Trigonal Mo2TiS3Se3 from first principles

This crystal was derived from Zr2TiS3Se3 (R3; itself made from ZrSSe by substitution) by replacing Zr by Mo.

Method
r2SCAN+rVV10: meta-GGA DFT (our DFT code), gave the structure
rVV10: plane-wave DFT (our DFT code), relaxed for itself
LDA: plane-wave DFT (VASP), relaxed for itself

Computing times, on virtual CPUs of a shared AMD EPYC server
Method | k-points | One run
r2SCAN+rVV10 (our DFT code) | 6×6×6 | 75 s on 1 CPU
rVV10 (our DFT code) | 6×6×6 | 66 s on 1 CPU
LDA (VASP) | 6×6×6 | not given
r2SCAN (our DFT code) | 6×6×6 | 61 s on 1 CPU
MS-B86bl (VASP) | 6×6×6 | not given
HSE06 (our DFT code) | 4×4×4 | 85 s on 2 CPUs
HSEsol (our DFT code) | 4×4×4 | 62 s on 2 CPUs
One run is the wall time to compute the 9-atom cell from scratch, at fixed geometry with those k-points, plus any analysis of its bands, orbitals and charges, which differs between methods.

A machine-learned potential finds that this structure, once disturbed, distorts and gains at least 24 meV per atom. The formation energy's elemental references include the S8 molecule. The density of states is a broadened average over interpolated bands, and can be 20% or more from the value at the Fermi level itself.

Structure
The crystal is trigonal (R3). Its primitive cell in extended XYZ format, in Å:
9
Lattice="2.8733 1.6589 6.1094 -2.8733 1.6589 6.1094 0 -3.3178 6.1094" pbc="T T T"
S -0.954 -1.648 7.645
S 1.905 -0.002 7.645
S -0.95 1.651 7.645
Ti 0 0 6.203
Se 0.943 -1.688 10.613
Se -1.934 0.028 10.613
Se 0.991 1.661 10.613
Mo 0 0 0.063
Mo 0 0 12.272

Properties
Property | r2SCAN+rVV10 | rVV10 | LDA
Formation energy (eV/atom) | −0.893 | −0.773 | n/a
Volume per atom (Å³) | 19.41 | 19.98 | 17.87
Density of states at E_F (states/eV per atom) | 0.44 | 0.51 | 0.46
Highest phonon at Γ (cm⁻¹) | 400 | 372 | n/a

It has no band gap in r2SCAN+rVV10. The tight-binding model GFN1-xTB has no result, as it relaxes the crystal to another structure.

Stability
At 0 K, r2SCAN+rVV10 finds it unstable, with imaginary vibration at the zone centre (down to 73i cm⁻¹).